Crystal record: Sn4GePb3 (Pm)

This crystal was derived from Sn4GeSi3 (Pm; itself made from Si by substitution) by replacing Si by Pb.

Method
We optimised the atoms and lattice with plane-wave PBE in VASP, keeping the symmetry.

Computing times, on virtual CPUs of a shared server
Method | k-points | One run
PBE (VASP) | 5×8×5 | 3.1 min on 6 CPUs
LAK (VASP) | 5×8×5 | 9.7 min on 12 CPUs
One run is the wall time to compute the 8-atom cell from scratch, at fixed geometry with those k-points, plus any analysis of its bands, orbitals and charges, which differs between methods.

A machine-learned potential finds that this structure, once disturbed, distorts and gains at least 81 meV per atom. The density of states is a broadened average over interpolated bands, and can be 20% or more from the value at the Fermi level itself.

Structure
The crystal is monoclinic (Pm). Its primitive cell in POSCAR format:
Sn4GePb3
1.0
0 8.2029 -0.0052
4.7019 0 0
0 -2.7485 -7.797
Pb Ge Sn
3 1 4
Direct
0.26 0 0.7569
0.8764 0 0.6185
0.743 0.5 0.7558
0.2489 0.5 0.2482
0.3646 0.5 0.6007
0.3696 0 0.1401
0.8896 0.5 0.1348
0.748 0 0.2451

Properties
Formation energy (eV/atom): PBE gives 0.151
Volume per atom (Å³): PBE gives 37.60
Density of states at E_F (states/eV per atom): PBE gives 0.21

It has no band gap in PBE, and the states at the Fermi level are mainly Pb p and Sn p. The machine-learned potential SevenNet-0 has no result, as it relaxes the crystal to another structure.

Stability
In PBE it is unstable against its elements.